Relaxed structures: InAl2P2As

In InAl2P2As, one P atom in 8 (next to 1 Al and 3 In) was replaced by O or Se. All runs used one cell of 24 atoms, in which the atoms and the lattice relaxed.

O substituting for P (next to 1 Al and 3 In) in InAl2P2As (P3m1), 1 in 8, spin-polarized, relaxed in PBEsol (GPAW):
{"group": "P3m1", "cell": {"a": 7.945, "c": 9.694}, "sites": [["Al", "1a", 0, 0, 0.6318], ["Al", "1b", "1/3", "2/3", 0.0113], ["Al", "3d", 0.329, 0.1645, 0.9961], ["Al", "3d", 0.5007, 0.0014, 0.6686], ["As", "1b", "1/3", "2/3", 0.7562], ["As", "3d", 0.3229, 0.1614, 0.7428], ["In", "1c", "2/3", "1/3", 0.3278], ["In", "3d", 0.155, 0.31, 0.342], ["O", "1a", 0, 0, 0.4417], ["P", "1c", "2/3", "1/3", 0.0646], ["P", "3d", 0.0007, 0.5003, 0.427], ["P", "3d", 0.1642, 0.3284, 0.0789]]}

Se substituting for P (next to 1 Al and 3 In) in InAl2P2As (P3m1), 1 in 8, spin-polarized, relaxed in PBEsol (GPAW):
{"group": "P3m1", "cell": {"a": 8.05, "c": 9.872}, "sites": [["Al", "1a", 0, 0, 0.6809], ["Al", "1b", "1/3", "2/3", 0.0022], ["Al", "3d", 0.0011, 0.5005, 0.669], ["Al", "3d", 0.3333, 0.1666, 0.0008], ["As", "1b", "1/3", "2/3", 0.7516], ["As", "3d", 0.3357, 0.1679, 0.7513], ["In", "1c", "2/3", "1/3", 0.3273], ["In", "3d", 0.1775, 0.355, 0.3252], ["P", "1c", "2/3", "1/3", 0.0708], ["P", "3d", 0.1663, 0.3325, 0.0701], ["P", "3d", 0.5023, 0.0045, 0.4299], ["Se", "1a", 0, 0, 0.4287]]}
